Relaxed structures: HfZrSi2O8

In HfZrSi2O8, one Si atom in 8 (site 2 of 2) was replaced by B, Al or Ge. All runs used one cell of 48 atoms, in which the atoms and the lattice relaxed.

B substituting for Si (site 2 of 2) in HfZrSi2O8 (I-4m2), 1 in 8, spin-polarized, relaxed in PBEsol:
{"group": "I-42m", "cell": {"a": 9.314, "c": 11.84}, "sites": [["B", "2a", 0, 0, 0], ["Hf", "8i", 0.2486, 0.2486, 0.1215], ["O", "8i", 0.0869, 0.0869, 0.0799], ["O", "8i", 0.093, 0.093, 0.5912], ["O", "8i", 0.1572, 0.1572, 0.2795], ["O", "8i", 0.1587, 0.1587, 0.7836], ["O", "16j", 0.0909, 0.4053, 0.1592], ["O", "16j", 0.1553, 0.3398, 0.4644], ["Si", "2b", 0, 0, 0.5], ["Si", "4d", 0, 0.5, 0.25], ["Si", "8i", 0.2483, 0.2483, 0.373], ["Zr", "4c", 0, 0.5, 0], ["Zr", "4e", 0, 0, 0.2434]]}

Ge substituting for Si (site 2 of 2) in HfZrSi2O8 (I-4m2), 1 in 8, relaxed in PBEsol:
{"group": "I-42m", "cell": {"a": 9.349, "c": 12.014}, "sites": [["Ge", "2a", 0, 0, 0], ["Hf", "8i", 0.2489, 0.2489, 0.6272], ["O", "8i", 0.0926, 0.0926, 0.5895], ["O", "8i", 0.0953, 0.0953, 0.0996], ["O", "8i", 0.1577, 0.1577, 0.7841], ["O", "8i", 0.1587, 0.1587, 0.2873], ["O", "16j", 0.0908, 0.4061, 0.6598], ["O", "16j", 0.156, 0.3397, 0.9672], ["Si", "2b", 0, 0, 0.5], ["Si", "4d", 0, 0.5, 0.25], ["Si", "8i", 0.2487, 0.2487, 0.8764], ["Zr", "4c", 0, 0.5, 0], ["Zr", "4e", 0, 0, 0.2535]]}
